Relaxed structures: Ga6Te5Se

In a sheet of Ga6Te5Se, one Ga atom in 18 (site 2 of 6) was replaced by Ge, Sn or Hg. All runs used one cell of 36 atoms, in which the atoms and the in-plane lattice relaxed.

A sheet of Ga6Te5Se, relaxed in r2SCAN:
36
Lattice="2.0748 -11.97 0 10.4849 7.9822 0 0 0 18.2806" pbc="T T F"
Se 6.326 -5.068 6.552
Se 5.634 -1.078 6.552
Se 4.943 2.912 6.552
Te 3.183 -7.668 6.974
Te 2.492 -3.678 6.974
Te 1.8 0.312 6.974
Te 9.445 -2.473 7.123
Te 8.754 1.517 7.123
Te 8.062 5.507 7.123
Ga 5.704 -7.231 7.692
Ga 5.012 -3.241 7.692
Ga 4.321 0.749 7.692
Ga 8.295 -4.727 7.969
Ga 7.604 -0.737 7.969
Ga 6.912 3.253 7.969
Ga 2.885 -9.775 8.593
Ga 2.194 -5.785 8.593
Ga 1.502 -1.795 8.593
Ga 11.064 -2.192 9.251
Ga 10.373 1.798 9.251
Ga 9.681 5.788 9.251
Ga 5.574 -7.254 10.118
Ga 4.882 -3.264 10.118
Ga 4.19 0.726 10.118
Ga 8.313 -4.724 10.395
Ga 7.621 -0.734 10.395
Ga 6.93 3.256 10.395
Te 4.368 -9.518 10.837
Te 3.676 -5.528 10.837
Te 2.984 -1.538 10.837
Te 10.882 -4.279 10.917
Te 10.19 -0.289 10.917
Te 9.498 3.701 10.917
Te 7.618 -6.899 11.769
Te 6.926 -2.909 11.769
Te 6.235 1.081 11.769

A sheet of Ga6Te5Se, relaxed in PBEsol:
36
Lattice="2.0585 -11.8758 0 10.4032 7.9195 0 0 0 18.2806" pbc="T T F"
Se 6.277 -5.028 6.52
Se 5.591 -1.07 6.52
Se 4.905 2.889 6.52
Te 3.159 -7.607 6.975
Te 2.473 -3.649 6.975
Te 1.787 0.31 6.975
Te 9.367 -2.454 7.132
Te 8.681 1.505 7.132
Te 7.995 5.463 7.132
Ga 5.672 -7.172 7.683
Ga 4.986 -3.213 7.683
Ga 4.3 0.745 7.683
Ga 8.211 -4.693 7.978
Ga 7.524 -0.735 7.978
Ga 6.838 3.224 7.978
Ga 2.87 -9.696 8.6
Ga 2.184 -5.738 8.6
Ga 1.498 -1.779 8.6
Ga 10.97 -2.176 9.252
Ga 10.284 1.783 9.252
Ga 9.598 5.741 9.252
Ga 5.553 -7.193 10.106
Ga 4.867 -3.234 10.106
Ga 4.18 0.725 10.106
Ga 8.235 -4.689 10.4
Ga 7.549 -0.73 10.4
Ga 6.863 3.228 10.4
Te 4.34 -9.441 10.831
Te 3.654 -5.483 10.831
Te 2.968 -1.524 10.831
Te 10.793 -4.246 10.922
Te 10.107 -0.287 10.922
Te 9.421 3.672 10.922
Te 7.556 -6.845 11.791
Te 6.87 -2.887 11.791
Te 6.184 1.072 11.791

A sheet of Ga6Te5Se, relaxed in r2SCAN+D3(BJ)-ATM:
36
Lattice="2.066 -11.9195 0 10.4256 7.9459 0 0 0 18.2806" pbc="T T F"
Se 6.293 -5.048 6.548
Se 5.605 -1.075 6.548
Se 4.916 2.898 6.548
Te 3.161 -7.637 6.969
Te 2.472 -3.664 6.969
Te 1.784 0.309 6.969
Te 9.401 -2.463 7.126
Te 8.712 1.51 7.126
Te 8.023 5.483 7.126
Ga 5.675 -7.201 7.691
Ga 4.986 -3.228 7.691
Ga 4.298 0.745 7.691
Ga 8.251 -4.709 7.973
Ga 7.562 -0.736 7.973
Ga 6.873 3.238 7.973
Ga 2.872 -9.734 8.59
Ga 2.183 -5.76 8.59
Ga 1.494 -1.787 8.59
Ga 11.004 -2.185 9.255
Ga 10.316 1.788 9.255
Ga 9.627 5.761 9.255
Ga 5.545 -7.224 10.114
Ga 4.857 -3.251 10.114
Ga 4.168 0.722 10.114
Ga 8.268 -4.706 10.395
Ga 7.579 -0.733 10.395
Ga 6.89 3.241 10.395
Te 4.338 -9.479 10.835
Te 3.65 -5.506 10.835
Te 2.961 -1.533 10.835
Te 10.83 -4.262 10.923
Te 10.141 -0.288 10.923
Te 9.453 3.685 10.923
Te 7.576 -6.872 11.772
Te 6.887 -2.899 11.772
Te 6.198 1.074 11.772

Ge substituting for Ga (site 2 of 6) in a sheet of Ga6Te5Se, 1 in 18, relaxed in r2SCAN:
36
Lattice="2.1003 -12.1171 0 10.4455 8.0511 0 0 0 18.2806" pbc="T T F"
Se 6.341 -5.142 6.533
Se 5.644 -1.305 6.55
Se 4.875 3.129 6.55
Te 3.181 -7.743 7
Te 2.49 -3.755 7
Te 1.867 0.324 7.018
Te 9.454 -2.535 7.129
Te 8.632 1.496 7.14
Te 8.05 5.569 7.129
Ge 4.436 0.769 7.579
Ga 5.698 -7.232 7.712
Ga 5.032 -3.389 7.712
Ga 8.305 -4.801 7.969
Ga 7.579 -0.831 7.967
Ga 6.858 3.333 7.967
Ga 2.92 -9.87 8.599
Ga 2.161 -5.866 8.617
Ga 1.528 -1.84 8.599
Ga 10.292 1.784 9.241
Ga 11.063 -2.253 9.258
Ga 9.659 5.844 9.258
Ga 5.556 -7.296 10.133
Ga 4.876 -3.377 10.133
Ga 4.17 0.723 10.09
Ga 8.317 -4.799 10.403
Ga 7.602 -0.798 10.392
Ga 6.89 3.31 10.392
Te 4.413 -9.617 10.814
Te 3.02 -1.576 10.814
Te 3.618 -5.613 10.887
Te 10.89 -4.353 10.917
Te 10.165 -0.325 10.901
Te 9.463 3.727 10.901
Te 6.237 1.081 11.715
Te 7.618 -6.982 11.777
Te 6.924 -2.979 11.777

Ge substituting for Ga (site 2 of 6) in a sheet of Ga6Te5Se, 1 in 18, relaxed in PBEsol:
36
Lattice="2.0843 -12.0249 0 10.358 7.9885 0 0 0 18.2806" pbc="T T F"
Se 6.291 -5.103 6.493
Se 5.591 -1.288 6.521
Se 4.831 3.095 6.521
Te 3.156 -7.682 6.999
Te 2.471 -3.729 6.999
Te 1.869 0.324 7.02
Te 9.366 -2.518 7.136
Te 7.973 5.523 7.136
Te 8.55 1.482 7.152
Ge 4.43 0.768 7.578
Ga 5.661 -7.172 7.702
Ga 5.002 -3.366 7.702
Ga 8.213 -4.769 7.976
Ga 7.494 -0.829 7.981
Ga 6.777 3.303 7.981
Ga 2.907 -9.795 8.599
Ga 2.148 -5.821 8.624
Ga 1.525 -1.823 8.599
Ga 10.195 1.767 9.244
Ga 10.965 -2.239 9.255
Ga 9.572 5.799 9.255
Ga 5.534 -7.233 10.121
Ga 4.861 -3.351 10.121
Ga 4.159 0.721 10.084
Ga 8.235 -4.766 10.406
Ga 7.524 -0.796 10.402
Ga 6.817 3.282 10.402
Te 4.386 -9.539 10.804
Te 3.004 -1.567 10.804
Te 3.593 -5.57 10.879
Te 10.798 -4.322 10.918
Te 10.079 -0.327 10.904
Te 9.381 3.7 10.904
Te 6.187 1.072 11.744
Te 7.552 -6.927 11.801
Te 6.865 -2.961 11.801

Ge substituting for Ga (site 2 of 6) in a sheet of Ga6Te5Se, 1 in 18, relaxed in r2SCAN+D3(BJ)-ATM:
36
Lattice="2.0913 -12.0651 0 10.3892 8.0146 0 0 0 18.2806" pbc="T T F"
Se 6.31 -5.12 6.529
Se 5.616 -1.304 6.543
Se 4.85 3.118 6.543
Te 3.16 -7.711 6.997
Te 2.471 -3.74 6.997
Te 1.853 0.321 7.014
Te 9.413 -2.524 7.131
Te 8.591 1.489 7.141
Te 8.014 5.545 7.131
Ge 4.416 0.766 7.576
Ga 5.67 -7.201 7.713
Ga 5.007 -3.376 7.713
Ga 8.263 -4.782 7.972
Ga 7.538 -0.829 7.97
Ga 6.82 3.318 7.97
Ga 2.907 -9.828 8.597
Ga 2.149 -5.841 8.616
Ga 1.521 -1.832 8.597
Ga 10.236 1.774 9.245
Ga 11.006 -2.245 9.262
Ga 9.608 5.818 9.262
Ga 5.529 -7.266 10.129
Ga 4.852 -3.362 10.129
Ga 4.15 0.719 10.084
Ga 8.273 -4.78 10.402
Ga 7.559 -0.796 10.391
Ga 6.85 3.294 10.391
Te 4.386 -9.578 10.813
Te 2.998 -1.569 10.813
Te 3.594 -5.591 10.885
Te 10.84 -4.335 10.923
Te 10.116 -0.324 10.906
Te 9.416 3.71 10.906
Te 6.202 1.075 11.718
Te 7.577 -6.953 11.78
Te 6.886 -2.968 11.78

Sn substituting for Ga (site 2 of 6) in a sheet of Ga6Te5Se, 1 in 18, relaxed in r2SCAN:
36
Lattice="2.1087 -12.1656 0 10.4678 8.0799 0 0 0 18.2806" pbc="T T F"
Se 5.765 -1.448 6.442
Se 4.942 3.304 6.442
Se 6.362 -5.163 6.552
Te 3.193 -7.779 7.016
Te 2.497 -3.766 7.016
Te 1.722 0.298 7.012
Te 9.512 -2.558 7.148
Te 8.634 1.496 7.135
Te 8.096 5.61 7.148
Sn 4.49 0.778 7.491
Ga 5.716 -7.253 7.714
Ga 5.05 -3.412 7.714
Ga 7.615 -0.866 7.945
Ga 6.88 3.378 7.945
Ga 8.339 -4.82 7.976
Ga 2.915 -9.904 8.626
Ga 2.163 -5.891 8.62
Ga 1.52 -1.859 8.626
Ga 10.306 1.786 9.236
Ga 11.087 -2.259 9.295
Ga 9.68 5.858 9.295
Ga 5.57 -7.336 10.134
Ga 4.885 -3.383 10.134
Ga 4.161 0.721 10.165
Ga 8.342 -4.82 10.409
Ga 7.6 -0.802 10.377
Ga 6.886 3.313 10.377
Te 4.413 -9.642 10.841
Te 3.019 -1.601 10.841
Te 3.64 -5.635 10.879
Te 10.913 -4.374 10.942
Te 10.16 -0.32 10.904
Te 9.459 3.721 10.904
Te 6.268 1.086 11.73
Te 7.637 -7.013 11.769
Te 6.94 -2.991 11.769

Sn substituting for Ga (site 2 of 6) in a sheet of Ga6Te5Se, 1 in 18, relaxed in PBEsol:
36
Lattice="2.0924 -12.0717 0 10.3761 8.0157 0 0 0 18.2806" pbc="T T F"
Se 5.71 -1.431 6.412
Se 4.895 3.269 6.412
Se 6.307 -5.124 6.513
Te 3.164 -7.719 7.013
Te 2.474 -3.738 7.013
Te 1.746 0.303 7.019
Te 8.544 1.481 7.144
Te 9.422 -2.542 7.153
Te 8.017 5.565 7.153
Sn 4.501 0.78 7.515
Ga 5.673 -7.194 7.706
Ga 5.013 -3.388 7.706
Ga 8.244 -4.788 7.982
Ga 7.527 -0.865 7.955
Ga 6.797 3.348 7.955
Ga 2.904 -9.829 8.625
Ga 2.147 -5.845 8.622
Ga 1.519 -1.838 8.625
Ga 10.204 1.769 9.233
Ga 10.988 -2.247 9.29
Ga 9.59 5.814 9.29
Ga 5.543 -7.272 10.124
Ga 4.865 -3.358 10.124
Ga 4.138 0.717 10.176
Ga 8.259 -4.786 10.41
Ga 7.518 -0.801 10.384
Ga 6.81 3.285 10.384
Te 4.377 -9.558 10.838
Te 2.997 -1.598 10.838
Te 3.608 -5.592 10.87
Te 10.818 -4.342 10.943
Te 10.07 -0.322 10.902
Te 9.374 3.692 10.902
Te 7.57 -6.958 11.791
Te 6.879 -2.972 11.791
Te 6.221 1.078 11.759

Sn substituting for Ga (site 2 of 6) in a sheet of Ga6Te5Se, 1 in 18, relaxed in r2SCAN+D3(BJ)-ATM:
36
Lattice="2.0999 -12.1149 0 10.41 8.0438 0 0 0 18.2806" pbc="T T F"
Se 5.738 -1.444 6.436
Se 4.917 3.291 6.436
Se 6.33 -5.142 6.55
Te 3.169 -7.749 7.012
Te 2.476 -3.751 7.012
Te 1.707 0.296 7.009
Te 8.592 1.489 7.137
Te 9.471 -2.548 7.151
Te 8.061 5.587 7.151
Sn 4.471 0.775 7.484
Ga 5.684 -7.222 7.717
Ga 5.022 -3.401 7.717
Ga 7.575 -0.864 7.947
Ga 6.842 3.363 7.947
Ga 8.297 -4.801 7.979
Ga 2.902 -9.863 8.624
Ga 2.149 -5.867 8.617
Ga 1.514 -1.85 8.624
Ga 10.248 1.776 9.24
Ga 11.03 -2.251 9.3
Ga 9.629 5.832 9.3
Ga 5.54 -7.307 10.133
Ga 4.857 -3.37 10.133
Ga 4.144 0.718 10.153
Ga 8.299 -4.801 10.409
Ga 7.556 -0.801 10.376
Ga 6.846 3.298 10.376
Te 4.388 -9.608 10.84
Te 2.998 -1.591 10.84
Te 3.611 -5.614 10.877
Te 10.864 -4.356 10.949
Te 10.11 -0.32 10.909
Te 9.412 3.704 10.909
Te 6.232 1.08 11.731
Te 7.596 -6.986 11.772
Te 6.902 -2.98 11.772

Hg substituting for Ga (site 2 of 6) in a sheet of Ga6Te5Se, 1 in 18, spin-polarized, relaxed in r2SCAN:
36
Lattice="2.0897 -12.0561 0 10.5665 8.0407 0 0 0 18.2806" pbc="T T F"
Se 5.804 -1.264 6.501
Se 5.04 3.144 6.501
Se 6.404 -5.099 6.577
Te 3.227 -7.715 7.012
Te 2.532 -3.705 7.012
Te 1.577 0.273 7.017
Te 9.593 -2.506 7.147
Te 8.798 1.525 7.141
Te 8.19 5.588 7.147
Hg 4.319 0.749 7.541
Ga 5.771 -7.244 7.69
Ga 5.086 -3.292 7.69
Ga 7.705 -0.793 7.924
Ga 6.989 3.34 7.924
Ga 8.402 -4.753 7.97
Ga 2.861 -9.827 8.617
Ga 2.202 -5.828 8.617
Ga 1.476 -1.839 8.617
Ga 11.142 -2.186 9.316
Ga 10.44 1.81 9.264
Ga 9.756 5.808 9.316
Ga 5.619 -7.274 10.113
Ga 4.933 -3.316 10.113
Ga 4.11 0.712 10.178
Ga 7.69 -0.783 10.349
Ga 6.978 3.325 10.349
Ga 8.398 -4.753 10.4
Te 4.392 -9.548 10.836
Te 3.012 -1.587 10.836
Te 3.704 -5.567 10.862
Te 10.225 -0.275 10.948
Te 9.536 3.7 10.948
Te 10.966 -4.308 10.952
Te 6.272 1.087 11.631
Te 7.679 -6.942 11.759
Te 6.985 -2.935 11.759

Hg substituting for Ga (site 2 of 6) in a sheet of Ga6Te5Se, 1 in 18, spin-polarized, relaxed in PBEsol:
36
Lattice="2.074 -11.9652 0 10.3721 7.9602 0 0 0 18.2806" pbc="T T F"
Se 5.69 -1.271 6.408
Se 4.93 3.112 6.408
Se 6.288 -5.072 6.53
Te 3.154 -7.67 7.023
Te 2.462 -3.681 7.023
Te 1.554 0.269 7.023
Te 8.633 1.496 7.136
Te 9.419 -2.489 7.159
Te 8.031 5.514 7.159
Hg 4.323 0.749 7.599
Ga 5.701 -7.212 7.665
Ga 5.015 -3.255 7.665
Ga 7.51 -0.792 7.93
Ga 6.805 3.273 7.93
Ga 8.24 -4.734 7.971
Ga 2.884 -9.767 8.641
Ga 2.189 -5.783 8.63
Ga 1.503 -1.797 8.641
Ga 10.943 -2.195 9.314
Ga 10.231 1.773 9.258
Ga 9.566 5.75 9.314
Ga 5.558 -7.238 10.089
Ga 4.872 -3.279 10.089
Ga 4.122 0.715 10.137
Ga 8.238 -4.735 10.396
Ga 7.511 -0.766 10.356
Ga 6.815 3.249 10.356
Te 4.347 -9.483 10.86
Te 3.662 -5.528 10.851
Te 2.976 -1.573 10.86
Te 10.056 -0.29 10.939
Te 9.372 3.657 10.939
Te 10.8 -4.29 10.955
Te 7.566 -6.902 11.783
Te 6.875 -2.92 11.783
Te 6.19 1.073 11.754

Hg substituting for Ga (site 2 of 6) in a sheet of Ga6Te5Se, 1 in 18, spin-polarized, relaxed in r2SCAN+D3(BJ)-ATM:
36
Lattice="2.0811 -12.0064 0 10.5067 8.0047 0 0 0 18.2806" pbc="T T F"
Se 5.772 -1.258 6.499
Se 5.011 3.127 6.499
Se 6.372 -5.079 6.573
Te 3.205 -7.684 7.006
Te 2.513 -3.692 7.006
Te 1.559 0.27 7.008
Te 9.549 -2.496 7.149
Te 8.757 1.518 7.144
Te 8.152 5.564 7.149
Hg 4.295 0.745 7.547
Ga 5.741 -7.215 7.69
Ga 5.059 -3.28 7.69
Ga 7.664 -0.791 7.928
Ga 6.951 3.324 7.928
Ga 8.357 -4.735 7.973
Ga 2.847 -9.787 8.611
Ga 2.19 -5.804 8.613
Ga 1.468 -1.832 8.611
Ga 11.082 -2.179 9.32
Ga 10.383 1.8 9.269
Ga 9.703 5.782 9.32
Ga 5.591 -7.244 10.109
Ga 4.908 -3.303 10.109
Ga 4.086 0.708 10.175
Ga 7.647 -0.782 10.349
Ga 6.938 3.31 10.349
Ga 8.353 -4.736 10.4
Te 4.361 -9.509 10.833
Te 2.988 -1.584 10.833
Te 3.677 -5.546 10.859
Te 10.916 -4.292 10.958
Te 10.176 -0.275 10.954
Te 9.49 3.684 10.954
Te 6.236 1.081 11.634
Te 7.637 -6.915 11.762
Te 6.946 -2.925 11.762
